Relaxed structures: MnAu8Cu2

The outermost plane of Au on both faces of a (110) film of MnAu8Cu2 was replaced by Pd, Ag or Hg. The film has 22 atoms in its cell. They relaxed, at the in-plane lattice that an earlier step gave it.

A (110) film of MnAu8Cu2, about 8 Å thick (on the ordered crystal's own axes), spin-polarized, relaxed in PBEsol:
22
Lattice="6.362 -0.0003 0 -2.1338 7.0698 0 0 0 20.381" pbc="T T F"
Au 1.835 0.046 6.656
Au 3.635 5.716 7.057
Au 5.22 3.487 7.515
Cu 1.203 4.817 7.491
Au 2.538 2.579 7.731
Mn 0.065 1.193 8.239
Au 3.934 0.111 8.448
Au -0.712 5.841 9.026
Cu 3.029 4.669 9.399
Au 0.676 3.476 9.719
Au 4.418 2.359 9.986
Au 1.944 1.09 10.395
Au 3.552 7.042 10.662
Cu 1.199 5.849 10.982
Au 4.94 4.677 11.355
Au 2.428 3.338 11.933
Mn -0.065 2.256 12.142
Au 3.824 0.87 12.65
Cu 3.025 5.702 12.89
Au -0.992 7.031 12.866
Au 0.593 4.802 13.324
Au 4.527 3.403 13.725

A (110) film of MnAu8Cu2, about 8 Å thick (on the ordered crystal's own axes), spin-polarized, relaxed in r2SCAN:
22
Lattice="6.362 -0.0003 0 -2.1338 7.0698 0 0 0 20.381" pbc="T T F"
Au 1.881 0.002 6.574
Au 3.646 5.698 6.968
Au 5.276 3.483 7.408
Cu 1.214 4.811 7.425
Au 2.569 2.596 7.608
Mn 0.105 1.184 8.169
Au 3.957 0.105 8.418
Au -0.696 5.839 9.013
Cu 3.033 4.69 9.35
Au 0.706 3.468 9.694
Au 4.413 2.381 9.939
Au 1.949 1.067 10.442
Au 3.522 7.05 10.687
Cu 1.195 5.829 11.031
Au 4.924 4.679 11.368
Au 2.405 3.344 11.963
Mn -0.105 2.264 12.212
Au 3.793 0.853 12.773
Cu 3.014 5.707 12.956
Au -1.048 7.036 12.972
Au 0.582 4.82 13.413
Au 4.481 3.447 13.807

A (110) film of MnAu8Cu2, about 8 Å thick (on the ordered crystal's own axes), with Pd for the outermost Au, spin-polarized, relaxed in PBEsol:
22
Lattice="6.362 -0.0003 0 -2.1338 7.0698 0 0 0 20.0706" pbc="T T F"
Pd 1.819 0.032 6.593
Au 3.635 5.686 6.915
Cu 1.193 4.812 7.341
Au 5.241 3.47 7.351
Au 2.54 2.564 7.601
Mn 0.089 1.154 8.053
Au 3.922 0.104 8.303
Au -0.728 5.832 8.866
Cu 3.026 4.68 9.261
Au 0.676 3.462 9.563
Au 4.42 2.364 9.825
Au 1.942 1.084 10.245
Au 3.552 7.056 10.508
Cu 1.202 5.839 10.81
Au -1.406 4.687 11.204
Au 2.44 3.345 11.768
Mn -0.089 2.295 12.018
Au 3.822 0.885 12.469
Cu 3.035 5.707 12.729
Au -1.013 7.048 12.719
Au 0.593 4.832 13.155
Pd 4.543 3.417 13.478

A (110) film of MnAu8Cu2, about 8 Å thick (on the ordered crystal's own axes), with Pd for the outermost Au, spin-polarized, relaxed in r2SCAN:
22
Lattice="6.362 -0.0003 0 -2.1338 7.0698 0 0 0 20.0706" pbc="T T F"
Pd -0.269 7.034 6.515
Au 3.641 5.662 6.832
Au 5.294 3.462 7.25
Cu 1.204 4.795 7.277
Au 2.564 2.56 7.494
Mn 0.119 1.137 7.983
Au 3.935 0.088 8.281
Au -0.723 5.828 8.851
Cu 3.029 4.704 9.218
Au 0.706 3.45 9.536
Au 4.414 2.388 9.77
Au 1.948 1.061 10.3
Au 3.522 7.069 10.535
Cu 1.199 5.815 10.852
Au -1.411 4.691 11.219
Au 2.427 3.36 11.79
Mn -0.12 2.311 12.088
Au 3.798 0.888 12.577
Cu 3.024 5.723 12.794
Au -1.066 7.056 12.821
Au 0.587 4.857 13.239
Pd 4.497 3.484 13.556

A (110) film of MnAu8Cu2, about 8 Å thick (on the ordered crystal's own axes), with Ag for the outermost Au, spin-polarized, relaxed in PBEsol:
22
Lattice="6.362 -0.0003 0 -2.1338 7.0698 0 0 0 20.0706" pbc="T T F"
Ag -0.254 7.038 6.431
Au 3.625 5.729 6.924
Au 5.208 3.497 7.362
Cu 1.219 4.779 7.367
Au 2.524 2.529 7.622
Mn 0.051 1.196 8.09
Au 3.91 0.107 8.285
Au -0.72 5.858 8.845
Cu 3.037 4.656 9.273
Au 0.665 3.489 9.58
Au 4.43 2.351 9.84
Au 1.932 1.097 10.231
Au 3.563 7.029 10.491
Cu 1.191 5.863 10.797
Au 4.948 4.661 11.226
Au 2.452 3.341 11.786
Mn -0.051 2.253 11.98
Au 3.838 0.919 12.448
Cu 3.009 5.739 12.703
Au -0.98 7.021 12.709
Au 0.603 4.789 13.147
Ag 4.482 3.481 13.64

A (110) film of MnAu8Cu2, about 8 Å thick (on the ordered crystal's own axes), with Ag for the outermost Au, spin-polarized, relaxed in r2SCAN:
22
Lattice="6.362 -0.0003 0 -2.1338 7.0698 0 0 0 20.0706" pbc="T T F"
Ag -0.208 6.977 6.331
Au 3.626 5.726 6.836
Au 5.248 3.503 7.256
Cu 1.228 4.761 7.315
Au 2.542 2.528 7.512
Mn 0.077 1.195 8.016
Au 3.914 0.101 8.252
Au -0.72 5.86 8.823
Cu 3.043 4.67 9.235
Au 0.689 3.489 9.567
Au 4.427 2.369 9.799
Au 1.935 1.08 10.272
Au 3.538 7.029 10.503
Cu 1.185 5.848 10.836
Au 4.948 4.658 11.248
Au 2.448 3.347 11.819
Mn -0.077 2.254 12.055
Au 3.82 0.921 12.558
Cu 3 5.757 12.756
Au -1.02 7.016 12.814
Au 0.602 4.793 13.234
Ag 4.436 3.541 13.739

A (110) film of MnAu8Cu2, about 8 Å thick (on the ordered crystal's own axes), with Hg for the outermost Au, spin-polarized, relaxed in PBEsol:
22
Lattice="6.362 -0.0003 0 -2.1338 7.0698 0 0 0 20.0706" pbc="T T F"
Hg 1.837 0.102 6.261
Au 3.601 5.705 6.92
Cu 1.191 4.782 7.35
Au 5.2 3.485 7.375
Au 2.539 2.574 7.609
Mn 0.03 1.191 8.108
Au 3.902 0.093 8.299
Au -0.729 5.872 8.83
Cu 3.035 4.661 9.273
Au 0.653 3.498 9.569
Au 4.423 2.345 9.856
Au 1.939 1.103 10.214
Au 3.575 7.02 10.501
Cu 1.193 5.857 10.797
Au 4.957 4.647 11.24
Au 2.459 3.355 11.772
Mn -0.031 2.257 11.963
Au 3.823 0.874 12.461
Cu 3.037 5.737 12.721
Au -0.972 7.033 12.696
Au 0.627 4.814 13.15
Hg 4.525 3.346 13.81

A (110) film of MnAu8Cu2, about 8 Å thick (on the ordered crystal's own axes), with Hg for the outermost Au, spin-polarized, relaxed in r2SCAN:
22
Lattice="6.362 -0.0003 0 -2.1338 7.0698 0 0 0 20.0706" pbc="T T F"
Hg 1.908 0.045 6.106
Au 3.598 5.688 6.835
Au 5.242 3.472 7.269
Cu 1.184 4.779 7.278
Au 2.561 2.59 7.501
Mn 0.068 1.173 8.032
Au 3.916 0.083 8.282
Au -0.735 5.871 8.806
Cu 3.038 4.685 9.234
Au 0.674 3.494 9.535
Au 4.416 2.365 9.824
Au 1.946 1.084 10.247
Au 3.554 7.024 10.535
Cu 1.19 5.834 10.836
Au -1.399 4.648 11.264
Au 2.446 3.366 11.789
Mn -0.068 2.276 12.039
Au 3.8 0.859 12.57
Cu 3.044 5.739 12.793
Au -1.014 7.046 12.801
Au 0.63 4.83 13.235
Hg 4.454 3.404 13.965
